Relaxed structures: InGa5P6

In InGa5P6, one Ga atom in 15 (site 3 of 5) was replaced by Al, Ge or Cd. All runs used one cell of 36 atoms, in which the atoms and the lattice relaxed.

Al substituting for Ga (site 3 of 5) in InGa5P6 (P3m1), 1 in 15, relaxed in r2SCAN (VASP):
{"group": "P31m", "cell": {"a": 6.743, "c": 19.332}, "sites": [["Al", "1a", 0, 0, 0.3263], ["Ga", "1a", 0, 0, 0.0002], ["Ga", "1a", 0, 0, 0.6737], ["Ga", "2b", "1/3", "2/3", 0.0002], ["Ga", "2b", "1/3", "2/3", 0.3262], ["Ga", "2b", "1/3", "2/3", 0.6737], ["Ga", "3c", 0, 0.3333, 0.837], ["Ga", "3c", 0, 0.3336, 0.1634], ["In", "3c", 0, 0.3333, 0.5013], ["P", "1a", 0, 0, 0.1228], ["P", "1a", 0, 0, 0.4479], ["P", "1a", 0, 0, 0.7964], ["P", "2b", "1/3", "2/3", 0.1228], ["P", "2b", "1/3", "2/3", 0.4481], ["P", "2b", "1/3", "2/3", 0.7964], ["P", "3c", 0, 0.3333, 0.9597], ["P", "3c", 0, 0.3333, 0.6332], ["P", "3c", 0, 0.3335, 0.286]]}

Al substituting for Ga (site 3 of 5) in InGa5P6 (P3m1), 1 in 15, relaxed in PBEsol (VASP):
{"group": "P31m", "cell": {"a": 6.722, "c": 19.263}, "sites": [["Al", "1a", 0, 0, 0.3262], ["Ga", "1a", 0, 0, 0.0001], ["Ga", "1a", 0, 0, 0.6735], ["Ga", "2b", "1/3", "2/3", 0.3264], ["Ga", "2b", "1/3", "2/3", 0.6736], ["Ga", "2b", "1/3", "2/3", 0], ["Ga", "3c", 0, 0.3333, 0.8368], ["Ga", "3c", 0, 0.3338, 0.1633], ["In", "3c", 0, 0.3334, 0.5016], ["P", "1a", 0, 0, 0.1229], ["P", "1a", 0, 0, 0.4483], ["P", "1a", 0, 0, 0.7963], ["P", "2b", "1/3", "2/3", 0.1227], ["P", "2b", "1/3", "2/3", 0.4484], ["P", "2b", "1/3", "2/3", 0.7964], ["P", "3c", 0, 0.3333, 0.9596], ["P", "3c", 0, 0.3334, 0.6332], ["P", "3c", 0, 0.3344, 0.2861]]}

Ge substituting for Ga (site 3 of 5) in InGa5P6 (P3m1), 1 in 15, spin-polarized, relaxed in r2SCAN (VASP):
{"group": "P31m", "cell": {"a": 6.758, "c": 19.321}, "sites": [["Ga", "1a", 0, 0, 0.0008], ["Ga", "1a", 0, 0, 0.674], ["Ga", "2b", "1/3", "2/3", 0], ["Ga", "2b", "1/3", "2/3", 0.3273], ["Ga", "2b", "1/3", "2/3", 0.674], ["Ga", "3c", 0, 0.3333, 0.8372], ["Ga", "3c", 0, 0.3351, 0.1625], ["Ge", "1a", 0, 0, 0.3234], ["In", "3c", 0, 0.333, 0.5016], ["P", "1a", 0, 0, 0.1238], ["P", "1a", 0, 0, 0.4469], ["P", "1a", 0, 0, 0.7967], ["P", "2b", "1/3", "2/3", 0.1227], ["P", "2b", "1/3", "2/3", 0.4488], ["P", "2b", "1/3", "2/3", 0.7967], ["P", "3c", 0, 0.3331, 0.96], ["P", "3c", 0, 0.3332, 0.6334], ["P", "3c", 0, 0.342, 0.2852]]}

Ge substituting for Ga (site 3 of 5) in InGa5P6 (P3m1), 1 in 15, spin-polarized, relaxed in PBEsol (VASP):
{"group": "P31m", "cell": {"a": 6.735, "c": 19.251}, "sites": [["Ga", "1a", 0, 0, 0.0006], ["Ga", "1a", 0, 0, 0.6738], ["Ga", "2b", "1/3", "2/3", 0.3273], ["Ga", "2b", "1/3", "2/3", 0.6738], ["Ga", "2b", "1/3", "2/3", 0], ["Ga", "3c", 0, 0.3333, 0.837], ["Ga", "3c", 0, 0.3349, 0.1624], ["Ge", "1a", 0, 0, 0.3235], ["In", "3c", 0, 0.3331, 0.5019], ["P", "1a", 0, 0, 0.1238], ["P", "1a", 0, 0, 0.4471], ["P", "1a", 0, 0, 0.7966], ["P", "2b", "1/3", "2/3", 0.1229], ["P", "2b", "1/3", "2/3", 0.4489], ["P", "2b", "1/3", "2/3", 0.7966], ["P", "3c", 0, 0.3332, 0.9599], ["P", "3c", 0, 0.3333, 0.6335], ["P", "3c", 0, 0.3411, 0.2852]]}

Cd substituting for Ga (site 3 of 5) in InGa5P6 (P3m1), 1 in 15, relaxed in r2SCAN (VASP):
{"group": "P31m", "cell": {"a": 6.753, "c": 19.459}, "sites": [["Cd", "1a", 0, 0, 0.3257], ["Ga", "1a", 0, 0, 0.0014], ["Ga", "1a", 0, 0, 0.6741], ["Ga", "2b", "1/3", "2/3", 0.325], ["Ga", "2b", "1/3", "2/3", 0.6759], ["Ga", "2b", "1/3", "2/3", 0.9985], ["Ga", "3c", 0, 0.3323, 0.8375], ["Ga", "3c", 0, 0.3385, 0.1621], ["In", "3c", 0, 0.3359, 0.504], ["P", "1a", 0, 0, 0.1236], ["P", "1a", 0, 0, 0.4545], ["P", "1a", 0, 0, 0.7961], ["P", "2b", "1/3", "2/3", 0.1197], ["P", "2b", "1/3", "2/3", 0.4472], ["P", "2b", "1/3", "2/3", 0.7975], ["P", "3c", 0, 0.3319, 0.9591], ["P", "3c", 0, 0.3357, 0.635], ["P", "3c", 0, 0.3524, 0.2827]]}

Cd substituting for Ga (site 3 of 5) in InGa5P6 (P3m1), 1 in 15, relaxed in PBEsol (VASP):
{"group": "P31m", "cell": {"a": 6.729, "c": 19.395}, "sites": [["Cd", "1a", 0, 0, 0.3256], ["Ga", "1a", 0, 0, 0.0015], ["Ga", "1a", 0, 0, 0.6736], ["Ga", "2b", "1/3", "2/3", 0.3248], ["Ga", "2b", "1/3", "2/3", 0.6759], ["Ga", "2b", "1/3", "2/3", 0.9985], ["Ga", "3c", 0, 0.3319, 0.8373], ["Ga", "3c", 0, 0.3383, 0.1622], ["In", "3c", 0, 0.3359, 0.5041], ["P", "1a", 0, 0, 0.1238], ["P", "1a", 0, 0, 0.4539], ["P", "1a", 0, 0, 0.7958], ["P", "2b", "1/3", "2/3", 0.1199], ["P", "2b", "1/3", "2/3", 0.4471], ["P", "2b", "1/3", "2/3", 0.7976], ["P", "3c", 0, 0.3318, 0.9591], ["P", "3c", 0, 0.3359, 0.6349], ["P", "3c", 0, 0.3507, 0.283]]}
